Relaxed structures: Bi2Pd

In Bi2Pd, one Bi atom in 16 was replaced by Sn or Pb. All runs used one cell of 24 atoms, in which the atoms and the lattice relaxed.

Bi2Pd (Pa-3), relaxed in HSE06:
{"group": "Pa-3", "cell": {"a": 6.739}, "sites": [["Bi", "8c", 0.1311, 0.6311, 0.8689], ["Pd", "4a", 0, 0, 0]]}

Sn substituting for Bi in Bi2Pd (Pa-3), 1 in 16, relaxed in r2SCAN:
{"group": "R3", "cell": {"a": 9.525, "c": 23.567}, "sites": [["Bi", "3a", 0, 0, 0.1828], ["Bi", "3a", 0, 0, 0.3132], ["Bi", "3a", 0, 0, 0.6877], ["Bi", "9b", 0.0069, 0.2504, 0.9378], ["Bi", "9b", 0.0107, 0.2558, 0.438], ["Bi", "9b", 0.0863, 0.6739, 0.7294], ["Bi", "9b", 0.0886, 0.6757, 0.2283], ["Pd", "3a", 0, 0, 0.0011], ["Pd", "3a", 0, 0, 0.4995], ["Pd", "9b", 0.0001, 0.4994, 0.9996], ["Pd", "9b", 0.0067, 0.5036, 0.5], ["Sn", "3a", 0, 0, 0.8161]]}

Sn substituting for Bi in Bi2Pd (Pa-3), 1 in 16, relaxed in PBEsol:
{"group": "R3", "cell": {"a": 9.433, "c": 23.377}, "sites": [["Bi", "3a", 0, 0, 0.182], ["Bi", "3a", 0, 0, 0.3136], ["Bi", "3a", 0, 0, 0.6874], ["Bi", "9b", 0.0086, 0.2513, 0.9381], ["Bi", "9b", 0.013, 0.2571, 0.4382], ["Bi", "9b", 0.0869, 0.6756, 0.7291], ["Bi", "9b", 0.0899, 0.678, 0.2281], ["Pd", "3a", 0, 0, 0.0012], ["Pd", "3a", 0, 0, 0.4994], ["Pd", "9b", 0, 0.4993, 0.9995], ["Pd", "9b", 0.0063, 0.5036, 0.5], ["Sn", "3a", 0, 0, 0.8171]]}

Sn substituting for Bi in Bi2Pd (Pa-3), 1 in 16, relaxed in HSE06:
{"group": "R3", "cell": {"a": 9.477, "c": 23.473}, "sites": [["Bi", "3a", 0, 0, 0.1826], ["Bi", "3a", 0, 0, 0.3131], ["Bi", "3a", 0, 0, 0.6877], ["Bi", "9b", 0.0072, 0.2503, 0.9379], ["Bi", "9b", 0.0114, 0.2563, 0.438], ["Bi", "9b", 0.0864, 0.6742, 0.7294], ["Bi", "9b", 0.089, 0.6763, 0.2283], ["Pd", "3a", 0, 0, 0.0012], ["Pd", "3a", 0, 0, 0.4995], ["Pd", "9b", 0.0001, 0.4994, 0.9995], ["Pd", "9b", 0.0061, 0.5033, 0.5001], ["Sn", "3a", 0, 0, 0.8164]]}

Pb substituting for Bi in Bi2Pd (Pa-3), 1 in 16, relaxed in r2SCAN:
{"group": "R3", "cell": {"a": 9.586, "c": 23.418}, "sites": [["Bi", "3a", 0, 0, 0.1841], ["Bi", "3a", 0, 0, 0.3149], ["Bi", "3a", 0, 0, 0.6844], ["Bi", "9b", 0.0068, 0.252, 0.9382], ["Bi", "9b", 0.0091, 0.2557, 0.4384], ["Bi", "9b", 0.0862, 0.6731, 0.7288], ["Bi", "9b", 0.0881, 0.6743, 0.2279], ["Pb", "3a", 0, 0, 0.817], ["Pd", "3a", 0, 0, 0.0006], ["Pd", "3a", 0, 0, 0.4991], ["Pd", "9b", 0, 0.4998, 0.9996], ["Pd", "9b", 0.1673, 0.8326, 0.8337]]}

Pb substituting for Bi in Bi2Pd (Pa-3), 1 in 16, relaxed in PBEsol:
{"group": "R3", "cell": {"a": 9.498, "c": 23.202}, "sites": [["Bi", "3a", 0, 0, 0.1834], ["Bi", "3a", 0, 0, 0.3157], ["Bi", "3a", 0, 0, 0.6837], ["Bi", "9b", 0.0086, 0.2531, 0.9385], ["Bi", "9b", 0.0109, 0.2567, 0.4386], ["Bi", "9b", 0.087, 0.675, 0.7285], ["Bi", "9b", 0.089, 0.6762, 0.2276], ["Pb", "3a", 0, 0, 0.8177], ["Pd", "3a", 0, 0, 0.0006], ["Pd", "3a", 0, 0, 0.499], ["Pd", "9b", 0.0001, 0.4999, 0.9997], ["Pd", "9b", 0.1672, 0.8326, 0.8337]]}

Pb substituting for Bi in Bi2Pd (Pa-3), 1 in 16, relaxed in HSE06:
{"group": "R3", "cell": {"a": 9.546, "c": 23.289}, "sites": [["Bi", "3a", 0, 0, 0.1838], ["Bi", "3a", 0, 0, 0.3151], ["Bi", "3a", 0, 0, 0.6838], ["Bi", "9b", 0.007, 0.252, 0.9383], ["Bi", "9b", 0.0092, 0.2558, 0.4385], ["Bi", "9b", 0.0863, 0.6736, 0.7288], ["Bi", "9b", 0.0883, 0.6748, 0.2278], ["Pb", "3a", 0, 0, 0.8169], ["Pd", "3a", 0, 0, 0.0007], ["Pd", "3a", 0, 0, 0.4991], ["Pd", "9b", 0.0002, 0.4999, 0.9996], ["Pd", "9b", 0.1673, 0.3347, 0.8338]]}
